Relaxed structures: In6AlAs4Sb3

Biaxial strain was applied to In6AlAs4Sb3 in the (0001) plane. Positive strain is tensile. Indices refer to the conventional cell of the ordered crystal (R3m). The atoms and the rest of the lattice relaxed, so that the only stress is the imposed one.

In6AlAs4Sb3 (R3m), relaxed in PBEsol (SIESTA):
{"group": "R3m", "cell": {"a": 4.426, "c": 75.862}, "sites": [["Al", "3a", 0, 0, 0.5347], ["As", "3a", 0, 0, 0.1416], ["As", "3a", 0, 0, 0.2856], ["As", "3a", 0, 0, 0.429], ["As", "3a", 0, 0, 0.7164], ["In", "3a", 0, 0, 0.1066], ["In", "3a", 0, 0, 0.2508], ["In", "3a", 0, 0, 0.394], ["In", "3a", 0, 0, 0.6815], ["In", "3a", 0, 0, 0.8193], ["In", "3a", 0, 0, 0.9633], ["Sb", "3a", 0, 0, 0.0006], ["Sb", "3a", 0, 0, 0.5699], ["Sb", "3a", 0, 0, 0.8568]]}

In6AlAs4Sb3 (R3m), -2% biaxial strain in the (0001) plane, relaxed in PBE (VASP):
{"group": "R3m", "cell": {"a": 4.384, "c": 77.587}, "sites": [["Al", "3a", 0, 0, 0.5349], ["As", "3a", 0, 0, 0.1414], ["As", "3a", 0, 0, 0.2853], ["As", "3a", 0, 0, 0.4288], ["As", "3a", 0, 0, 0.7161], ["In", "3a", 0, 0, 0.1069], ["In", "3a", 0, 0, 0.251], ["In", "3a", 0, 0, 0.3942], ["In", "3a", 0, 0, 0.6818], ["In", "3a", 0, 0, 0.8196], ["In", "3a", 0, 0, 0.9634], ["Sb", "3a", 0, 0, 0.0003], ["Sb", "3a", 0, 0, 0.5696], ["Sb", "3a", 0, 0, 0.8567]]}

In6AlAs4Sb3 (R3m), -2% biaxial strain in the (0001) plane, relaxed in PBEsol (SIESTA):
{"group": "R3m", "cell": {"a": 4.337, "c": 76.828}, "sites": [["Al", "3a", 0, 0, 0.5349], ["As", "3a", 0, 0, 0.1414], ["As", "3a", 0, 0, 0.2854], ["As", "3a", 0, 0, 0.4288], ["As", "3a", 0, 0, 0.7162], ["In", "3a", 0, 0, 0.1069], ["In", "3a", 0, 0, 0.251], ["In", "3a", 0, 0, 0.3942], ["In", "3a", 0, 0, 0.6818], ["In", "3a", 0, 0, 0.8196], ["In", "3a", 0, 0, 0.9635], ["Sb", "3a", 0, 0, 0.0003], ["Sb", "3a", 0, 0, 0.5696], ["Sb", "3a", 0, 0, 0.8565]]}

In6AlAs4Sb3 (R3m), -1% biaxial strain in the (0001) plane, relaxed in PBE (VASP):
{"group": "R3m", "cell": {"a": 4.429, "c": 77.146}, "sites": [["Al", "3a", 0, 0, 0.4651], ["As", "3a", 0, 0, 0.2838], ["As", "3a", 0, 0, 0.5711], ["As", "3a", 0, 0, 0.7146], ["As", "3a", 0, 0, 0.8585], ["In", "3a", 0, 0, 0.0367], ["In", "3a", 0, 0, 0.1805], ["In", "3a", 0, 0, 0.3184], ["In", "3a", 0, 0, 0.6059], ["In", "3a", 0, 0, 0.7491], ["In", "3a", 0, 0, 0.8933], ["Sb", "3a", 0, 0, 0.1432], ["Sb", "3a", 0, 0, 0.4303], ["Sb", "3a", 0, 0, 0.9996]]}

In6AlAs4Sb3 (R3m), -1% biaxial strain in the (0001) plane, relaxed in PBEsol (SIESTA):
{"group": "R3m", "cell": {"a": 4.382, "c": 76.337}, "sites": [["Al", "3a", 0, 0, 0.5348], ["As", "3a", 0, 0, 0.1415], ["As", "3a", 0, 0, 0.2855], ["As", "3a", 0, 0, 0.4289], ["As", "3a", 0, 0, 0.7163], ["In", "3a", 0, 0, 0.1067], ["In", "3a", 0, 0, 0.2509], ["In", "3a", 0, 0, 0.3941], ["In", "3a", 0, 0, 0.6817], ["In", "3a", 0, 0, 0.8195], ["In", "3a", 0, 0, 0.9634], ["Sb", "3a", 0, 0, 0.0004], ["Sb", "3a", 0, 0, 0.5697], ["Sb", "3a", 0, 0, 0.8567]]}

In6AlAs4Sb3 (R3m), +1% biaxial strain in the (0001) plane, relaxed in PBE (VASP):
{"group": "R3m", "cell": {"a": 4.518, "c": 76.272}, "sites": [["Al", "3a", 0, 0, 0.5347], ["As", "3a", 0, 0, 0.1417], ["As", "3a", 0, 0, 0.2856], ["As", "3a", 0, 0, 0.429], ["As", "3a", 0, 0, 0.7164], ["In", "3a", 0, 0, 0.1065], ["In", "3a", 0, 0, 0.2506], ["In", "3a", 0, 0, 0.3938], ["In", "3a", 0, 0, 0.6813], ["In", "3a", 0, 0, 0.8193], ["In", "3a", 0, 0, 0.9631], ["Sb", "3a", 0, 0, 0.0007], ["Sb", "3a", 0, 0, 0.57], ["Sb", "3a", 0, 0, 0.8571]]}

In6AlAs4Sb3 (R3m), +1% biaxial strain in the (0001) plane, relaxed in PBEsol (SIESTA):
{"group": "R3m", "cell": {"a": 4.47, "c": 75.373}, "sites": [["Al", "3a", 0, 0, 0.4654], ["As", "3a", 0, 0, 0.2836], ["As", "3a", 0, 0, 0.5709], ["As", "3a", 0, 0, 0.7142], ["As", "3a", 0, 0, 0.8583], ["In", "3a", 0, 0, 0.0368], ["In", "3a", 0, 0, 0.1808], ["In", "3a", 0, 0, 0.3187], ["In", "3a", 0, 0, 0.6062], ["In", "3a", 0, 0, 0.7494], ["In", "3a", 0, 0, 0.8935], ["Sb", "3a", 0, 0, 0.143], ["Sb", "3a", 0, 0, 0.4299], ["Sb", "3a", 0, 0, 0.9992]]}

In6AlAs4Sb3 (R3m), +2% biaxial strain in the (0001) plane, relaxed in PBE (VASP):
{"group": "R3m", "cell": {"a": 4.563, "c": 75.843}, "sites": [["Al", "3a", 0, 0, 0.5346], ["As", "3a", 0, 0, 0.1418], ["As", "3a", 0, 0, 0.2857], ["As", "3a", 0, 0, 0.4292], ["As", "3a", 0, 0, 0.7165], ["In", "3a", 0, 0, 0.1064], ["In", "3a", 0, 0, 0.2505], ["In", "3a", 0, 0, 0.3937], ["In", "3a", 0, 0, 0.6812], ["In", "3a", 0, 0, 0.8191], ["In", "3a", 0, 0, 0.963], ["Sb", "3a", 0, 0, 0.0009], ["Sb", "3a", 0, 0, 0.5702], ["Sb", "3a", 0, 0, 0.8572]]}

In6AlAs4Sb3 (R3m), +2% biaxial strain in the (0001) plane, relaxed in PBEsol (SIESTA):
{"group": "R3m", "cell": {"a": 4.515, "c": 74.904}, "sites": [["Al", "3a", 0, 0, 0.4655], ["As", "3a", 0, 0, 0.2835], ["As", "3a", 0, 0, 0.5708], ["As", "3a", 0, 0, 0.7141], ["As", "3a", 0, 0, 0.8582], ["In", "3a", 0, 0, 0.0369], ["In", "3a", 0, 0, 0.1809], ["In", "3a", 0, 0, 0.3188], ["In", "3a", 0, 0, 0.6063], ["In", "3a", 0, 0, 0.7495], ["In", "3a", 0, 0, 0.8937], ["Sb", "3a", 0, 0, 0.1429], ["Sb", "3a", 0, 0, 0.4298], ["Sb", "3a", 0, 0, 0.9991]]}

In6AlAs4Sb3 (R3m), +2% biaxial strain in the (0001) plane, other dimensions held, relaxed in PBE (VASP):
{"group": "R3m", "cell": {"a": 4.563, "c": 76.695}, "sites": [["Al", "3a", 0, 0, 0.5348], ["As", "3a", 0, 0, 0.1417], ["As", "3a", 0, 0, 0.2856], ["As", "3a", 0, 0, 0.429], ["As", "3a", 0, 0, 0.7163], ["In", "3a", 0, 0, 0.1065], ["In", "3a", 0, 0, 0.2505], ["In", "3a", 0, 0, 0.3938], ["In", "3a", 0, 0, 0.6813], ["In", "3a", 0, 0, 0.8193], ["In", "3a", 0, 0, 0.9631], ["Sb", "3a", 0, 0, 0.0008], ["Sb", "3a", 0, 0, 0.5701], ["Sb", "3a", 0, 0, 0.8572]]}

In6AlAs4Sb3 (R3m), +2% biaxial strain in the (0001) plane, other dimensions held, relaxed in PBEsol (SIESTA):
{"group": "R3m", "cell": {"a": 4.515, "c": 75.862}, "sites": [["Al", "3a", 0, 0, 0.4653], ["As", "3a", 0, 0, 0.2836], ["As", "3a", 0, 0, 0.5709], ["As", "3a", 0, 0, 0.7142], ["As", "3a", 0, 0, 0.8583], ["In", "3a", 0, 0, 0.0368], ["In", "3a", 0, 0, 0.1808], ["In", "3a", 0, 0, 0.3188], ["In", "3a", 0, 0, 0.6062], ["In", "3a", 0, 0, 0.7494], ["In", "3a", 0, 0, 0.8936], ["Sb", "3a", 0, 0, 0.143], ["Sb", "3a", 0, 0, 0.4298], ["Sb", "3a", 0, 0, 0.9992]]}
